Relaxed structures: KTaO3

In KTaO3, every K atom was replaced by Rb or Cs. Each began in the structure of KTaO3, and the atoms and the lattice relaxed within its symmetry.

RbTaO3 (Cmmm), relaxed in PBEsol (Quantum ESPRESSO):
{"group": "Cmmm", "cell": {"a": 5.928, "b": 11.726, "c": 3.965}, "sites": [["O", "4f", 0.25, 0.25, 0.5], ["O", "4h", 0.2142, 0.5, 0.5], ["O", "4i", 0, 0.3613, 0], ["Rb", "4i", 0, 0.127, 0], ["Ta", "4j", 0, 0.368, 0.5]]}

RbTaO3 (Cmmm), relaxed in r2SCAN (VASP):
{"group": "Cmmm", "cell": {"a": 5.966, "b": 11.778, "c": 3.972}, "sites": [["O", "4f", 0.25, 0.25, 0.5], ["O", "4h", 0.212, 0.5, 0.5], ["O", "4i", 0, 0.3614, 0], ["Rb", "4i", 0, 0.1265, 0], ["Ta", "4j", 0, 0.3677, 0.5]]}

RbTaO3 (Cmmm), held on the lattice of KTaO3, relaxed in HSE06 (VASP):
{"group": "Cmmm", "cell": {"a": 5.857, "b": 11.618, "c": 3.939}, "sites": [["O", "4f", 0.25, 0.25, 0.5], ["O", "4h", 0.2161, 0.5, 0.5], ["O", "4i", 0, 0.362, 0], ["Rb", "4i", 0, 0.1263, 0], ["Ta", "4j", 0, 0.368, 0.5]]}

RbTaO3 (Cmmm), held on the lattice of KTaO3, relaxed in PBEsol (Quantum ESPRESSO):
{"group": "Cmmm", "cell": {"a": 5.811, "b": 11.615, "c": 3.943}, "sites": [["O", "4f", 0.25, 0.25, 0.5], ["O", "4h", 0.2206, 0.5, 0.5], ["O", "4i", 0, 0.3624, 0], ["Rb", "4i", 0, 0.1268, 0], ["Ta", "4j", 0, 0.3686, 0.5]]}

RbTaO3 (Cmmm), held on the lattice of KTaO3, relaxed in r2SCAN (VASP):
{"group": "Cmmm", "cell": {"a": 5.837, "b": 11.647, "c": 3.948}, "sites": [["O", "4f", 0.25, 0.25, 0.5], ["O", "4h", 0.2188, 0.5, 0.5], ["O", "4i", 0, 0.3625, 0], ["Rb", "4i", 0, 0.1263, 0], ["Ta", "4j", 0, 0.3682, 0.5]]}
